Relaxed structures: Co5PtNi2

In Co5PtNi2, a fraction x of the Co atoms was replaced by Rh. Every composition used one cell of 8 atoms with 5 of these sites, and the atoms and the lattice relaxed.

Co5PtNi2 (Cm), spin-polarized, relaxed in PBEsol:
{"group": "Cm", "cell": {"a": 16.361, "b": 2.537, "c": 4.303, "beta": 94.41}, "sites": [["Co", "2a", 0.0042, 0, 0.0061], ["Co", "2a", 0.005, 0.5, 0.497], ["Co", "2a", 0.1241, 0.5, 0.8752], ["Co", "2a", 0.2443, 0, 0.7556], ["Co", "2a", 0.2466, 0.5, 0.2416], ["Ni", "2a", 0.126, 0, 0.3746], ["Ni", "2a", 0.3747, 0, 0.1249], ["Pt", "2a", 0.3752, 0.5, 0.625]]}

Co3Rh2PtNi2 (Cm), spin-polarized, relaxed in PBEsol:
{"group": "Cm", "cell": {"a": 16.799, "b": 2.596, "c": 4.406, "beta": 93.7}, "sites": [["Co", "2a", 0.0049, 0, 0.0024], ["Co", "2a", 0.1242, 0.5, 0.8727], ["Co", "2a", 0.2424, 0, 0.7437], ["Ni", "2a", 0.1259, 0, 0.3697], ["Ni", "2a", 0.3772, 0, 0.1351], ["Pt", "2a", 0.3732, 0.5, 0.6423], ["Rh", "2a", 0.0046, 0.5, 0.4974], ["Rh", "2a", 0.2476, 0.5, 0.2367]]}

Co2Rh3PtNi2 (Cm), spin-polarized, relaxed in PBEsol:
{"group": "Cm", "cell": {"a": 17.024, "b": 2.623, "c": 4.43, "beta": 93.59}, "sites": [["Co", "2a", 0.2479, 0, 0.7475], ["Co", "2a", 0.4999, 0.5, 0.0008], ["Ni", "2a", 0.1263, 0, 0.3747], ["Ni", "2a", 0.3756, 0, 0.1304], ["Pt", "2a", 0.3743, 0.5, 0.6378], ["Rh", "2a", 0.0029, 0.5, 0.4889], ["Rh", "2a", 0.1243, 0.5, 0.8749], ["Rh", "2a", 0.2489, 0.5, 0.245]]}

CoRh4PtNi2 (Cm), spin-polarized, relaxed in PBEsol:
{"group": "Cm", "cell": {"a": 17.035, "b": 2.642, "c": 4.547, "beta": 94.98}, "sites": [["Co", "2a", 0.1245, 0.5, 0.8771], ["Ni", "2a", 0.1255, 0, 0.3725], ["Ni", "2a", 0.3741, 0, 0.1246], ["Pt", "2a", 0.3755, 0.5, 0.6255], ["Rh", "2a", 0.0037, 0, 0.005], ["Rh", "2a", 0.0054, 0.5, 0.5002], ["Rh", "2a", 0.2444, 0, 0.75], ["Rh", "2a", 0.2468, 0.5, 0.2451]]}

Rh5PtNi2 (Cm), spin-polarized, relaxed in PBEsol:
{"group": "Cm", "cell": {"a": 17.289, "b": 2.66, "c": 4.558, "beta": 94.58}, "sites": [["Ni", "2a", 0.1257, 0, 0.375], ["Ni", "2a", 0.3737, 0, 0.1235], ["Pt", "2a", 0.3758, 0.5, 0.6228], ["Rh", "2a", 0.0036, 0.5, 0.4965], ["Rh", "2a", 0.1246, 0.5, 0.8769], ["Rh", "2a", 0.2481, 0, 0.7502], ["Rh", "2a", 0.2486, 0.5, 0.249], ["Rh", "2a", 0.5, 0.5, 0.0059]]}
